Crystal record: Cd2InGaAl2O8 (Pm)

Cd2InGaAl2O8 was modelled from CdInAlO4 (R3m; itself made from InGaZnO4 by substitution) by replacing 50% of the In by Ga in an ordered pattern.

Method
PBE: plane-wave DFT (VASP), gave the structure
HSE06@PBE: hybrid DFT (GPAW), at the PBE geometry
MACE-MPA-0: machine-learned potential, relaxed for itself

Computing times, on virtual CPUs of a shared server
Method | k-points | One run
PBE (VASP) | 7×4×3 | not given
r2SCAN (VASP) | 7×4×3 | not given
HSE06@PBE (GPAW) | 4×2×2 | 2.9 min on 4 CPUs
MACE-MPA-0 | n/a | under 1 s on 1 CPU
One run is the wall time to compute the 14-atom cell from scratch, at fixed geometry with those k-points, plus any analysis of its bands, orbitals and charges, which differs between methods.

Structure
The crystal is monoclinic (Pm). Its primitive cell in POSCAR format:
Cd2InGaAl2O8
1.0
3.2771 0 0
0 -5.6777 -0.0192
0 1.8629 -9.0771
O Al Cd Ga In
8 2 2 1 1
Direct
0 0.7148 0.0874
0.5 0.1784 0.0871
0 0.2624 0.8633
0.5 0.8075 0.8626
0 0.8804 0.6502
0.5 0.3896 0.6647
0 0.1554 0.448
0.5 0.6446 0.4426
0 0.213 0.6513
0.5 0.7185 0.649
0 0.7828 0.3295
0.5 0.2745 0.3247
0 0.9886 0.9717
0.5 0.4894 0.9679

Al has 5 O at 1.85 to 1.94 Å; Cd has 4 O at 2.16 to 2.20 Å; In has 6 O at 2.19 to 2.26 Å.

Stability
At 0 K, MACE-MPA-0 finds no imaginary vibration in a supercell of 28 atoms.

Properties
Property | Method and value
Band gap (eV) | PBE gives 0.95, HSE06@PBE gives 2.39
Formation energy (eV/atom) | PBE gives −1.894, MACE-MPA-0 gives −2.053
Volume per atom (Å³) | PBE gives 12.07, MACE-MPA-0 gives 12.05
Bulk modulus (GPa) | MACE-MPA-0 gives 151
Harmonic-mean electron mass (m_e) | PBE gives 0.217

In PBE the gap is indirect; the valence edge is mainly O p.